Relaxed structures: ZrTiS2

In ZrTiS2, every Ti atom was replaced by V, Fe or Hf. Each began in the structure of ZrTiS2, and the atoms and the lattice relaxed within its symmetry.

ZrTiS2 (Pmma), relaxed in r2SCAN (VASP):
{"group": "Pmma", "cell": {"a": 6.752, "b": 3.338, "c": 5.803}, "sites": [["S", "2e", 0.25, 0, 0.3443], ["S", "2f", 0.25, 0.5, 0.8184], ["Ti", "2d", 0, 0.5, 0.5], ["Zr", "2a", 0, 0, 0]]}

ZrTiS2 (Pmma), relaxed in PBEsol (VASP):
{"group": "Pmma", "cell": {"a": 6.714, "b": 3.284, "c": 5.718}, "sites": [["S", "2e", 0.25, 0, 0.345], ["S", "2f", 0.25, 0.5, 0.8173], ["Ti", "2d", 0, 0.5, 0.5], ["Zr", "2a", 0, 0, 0]]}

ZrTiS2 (Pmma), relaxed in vdW-DF3-opt2 (Quantum ESPRESSO):
{"group": "Pmma", "cell": {"a": 6.753, "b": 3.31, "c": 5.76}, "sites": [["S", "2e", 0.25, 0, 0.3447], ["S", "2f", 0.25, 0.5, 0.8177], ["Ti", "2d", 0, 0.5, 0.5], ["Zr", "2a", 0, 0, 0]]}

ZrVS2 (Pmma), spin-polarized, relaxed in PBEsol (VASP):
{"group": "Pmma", "cell": {"a": 6.491, "b": 3.273, "c": 5.669}, "sites": [["S", "2e", 0.25, 0, 0.3509], ["S", "2f", 0.25, 0.5, 0.8093], ["V", "2d", 0, 0.5, 0.5], ["Zr", "2a", 0, 0, 0]]}

ZrFeS2 (Pmma), spin-polarized, not the ground state, unstable to distortion according to a learned potential, relaxed in PBEsol (VASP):
{"group": "Pmma", "cell": {"a": 6.445, "b": 3.403, "c": 5.64}, "sites": [["Fe", "2d", 0, 0.5, 0.5], ["S", "2e", 0.25, 0, 0.3526], ["S", "2f", 0.25, 0.5, 0.8165], ["Zr", "2a", 0, 0, 0]]}

HfZrS2 (Pmma), relaxed in PBEsol (VASP):
{"group": "Pmma", "cell": {"a": 6.998, "b": 3.319, "c": 5.774}, "sites": [["Hf", "2d", 0, 0.5, 0.5], ["S", "2e", 0.25, 0, 0.3364], ["S", "2f", 0.25, 0.5, 0.8288], ["Zr", "2a", 0, 0, 0]]}

HfZrS2 (Pmma), relaxed in vdW-DF3-opt2 (Quantum ESPRESSO):
{"group": "Pmma", "cell": {"a": 7.048, "b": 3.338, "c": 5.809}, "sites": [["Hf", "2d", 0, 0.5, 0.5], ["S", "2e", 0.25, 0, 0.3363], ["S", "2f", 0.25, 0.5, 0.8289], ["Zr", "2a", 0, 0, 0]]}

ZrVS2 (Pmma), held on the lattice of ZrTiS2, spin-polarized, relaxed in r2SCAN (VASP):
{"group": "Pmma", "cell": {"a": 6.752, "b": 3.338, "c": 5.803}, "sites": [["S", "2e", 0.25, 0, 0.3448], ["S", "2f", 0.25, 0.5, 0.8152], ["V", "2d", 0, 0.5, 0.5], ["Zr", "2a", 0, 0, 0]]}

ZrVS2 (Pmma), held on the lattice of ZrTiS2, spin-polarized, relaxed in PBEsol (VASP):
{"group": "Pmma", "cell": {"a": 6.714, "b": 3.284, "c": 5.718}, "sites": [["S", "2e", 0.25, 0, 0.3487], ["S", "2f", 0.25, 0.5, 0.8115], ["V", "2d", 0, 0.5, 0.5], ["Zr", "2a", 0, 0, 0]]}
